Relaxed structures: Ti6BSi2

Shear strain was applied to Ti6BSi2 between [1-100] and [0001]. The strain is the decrease of the right angle between them, in hundredths of a radian. Only the atoms relaxed in the strained cells.

Ti6BSi2 (P-62m), +1.5% shear strain between [1-100] and [0001], relaxed in PBE:
{"group": "C2", "cell": {"a": 11.76, "b": 6.789, "c": 3.316, "beta": 90.86}, "sites": [["B", "2a", 0, 0, 0], ["Si", "4c", 0.1667, 0.5, 0.5], ["Ti", "2a", 0, 0.6007, 0], ["Ti", "2b", 0, 0.2386, 0.5], ["Ti", "4c", 0.1193, 0.8807, 0.5026], ["Ti", "4c", 0.1996, 0.1997, 0.9999]]}

Ti6BSi2 (P-62m), +3% shear strain between [1-100] and [0001], relaxed in PBE:
{"group": "C2", "cell": {"a": 11.761, "b": 6.789, "c": 3.316, "beta": 91.72}, "sites": [["B", "2a", 0, 0.0001, 0], ["Si", "4c", 0.1668, 0.4999, 0.5], ["Ti", "2a", 0, 0.6008, 0], ["Ti", "2b", 0, 0.2386, 0.5], ["Ti", "4c", 0.1193, 0.8807, 0.5052], ["Ti", "4c", 0.1996, 0.1996, 0.9999]]}

Ti6BSi2 (P-62m), +4.5% shear strain between [1-100] and [0001], relaxed in PBE:
{"group": "C2", "cell": {"a": 11.763, "b": 6.789, "c": 3.316, "beta": 92.58}, "sites": [["B", "2a", 0, 0.0003, 0], ["Si", "4c", 0.1669, 0.4997, 0.4999], ["Ti", "2a", 0, 0.601, 0], ["Ti", "2b", 0, 0.2387, 0.5], ["Ti", "4c", 0.1193, 0.8806, 0.5078], ["Ti", "4c", 0.1995, 0.1996, 0.9998]]}
